HfCuIn (Immm)

HfCuIn was modelled from HfCuZn (Immm) by replacing Zn by In.

We optimised the atoms and lattice with plane-wave r2SCAN, keeping the symmetry. For comparison we relaxed it with PBEsol.

Computing times, on virtual CPUs of a shared AMD EPYC server
Method | k-points | One run
r2SCAN | 11×11×11 | 2.4 min on 1 CPU
PBEsol | 11×11×11 | 87 s on 1 CPU
r2SCAN+SOC | 11×11×11 | 2.1 min on 4 CPUs
HSE06 | 9×9×9 | 46 s on 12 CPUs
One run is the wall time to compute the 6-atom cell from scratch, at fixed geometry with those k-points, plus any analysis of its bands, orbitals and charges, which differs between methods.

The plasma energy is the unscreened one, from the bands' slopes on the Fermi surface, which was sampled on a fine grid of its own, and not on the k-mesh. It is not the plasmon's energy, which is shifted by transitions between bands. Among metals that have been measured, Drude fits to optical data mostly come within 10% of such values for simple and noble metals. They are up to about 40% lower for transition metals and their compounds, and lower still for strongly correlated ones. The mean over directions is a root mean square. Spin-orbit coupling can matter with Hf: in tests on metals with 5d elements, it lowered the plasma energy by 5% typically and 17% at most. The product ρλ of resistivity and mean free path follows from the Fermi surface alone, which was sampled on a fine grid of its own, and not on the k-mesh. It assumes one mean free path λ for all electrons, and gives neither ρ nor λ by itself. The smaller it is, the less resistivity a thin film's or wire's surfaces add. As a guide to real films it is rough: among metals that have been measured, fits to resistivity against thickness match it for some, and are larger for most, at times tenfold. The mean over directions is a harmonic one. Spin-orbit coupling can matter with Hf: in tests on W and Pt, it raised ρλ by 10 to 25%.

Method | Formation energy (eV/atom) | Volume per atom (Å³) | Drude plasma energy (mean over directions), in eV | Resistivity times mean free path, ρλ (mean over directions), in 10⁻¹⁶ Ω m²
r2SCAN | −0.148 | 18.28 | 4.42 | 11.8
PBEsol | −0.135 | 17.86 | 4.58 | 10.8

It has no band gap in r2SCAN. It has none in HSE06 either.

At 0 K, PBEsol finds it unstable against strain.

{"space_group": "Immm (No. 71)", "abc_angstrom": [4.39, 6.165, 8.109], "angles": [90, 90, 90], "sites": [["Cu", "4i", 0, 0, 0.3496], ["In", "4j", 0.5, 0, 0.178], ["Hf", "4g", 0, 0.2581, 0]]}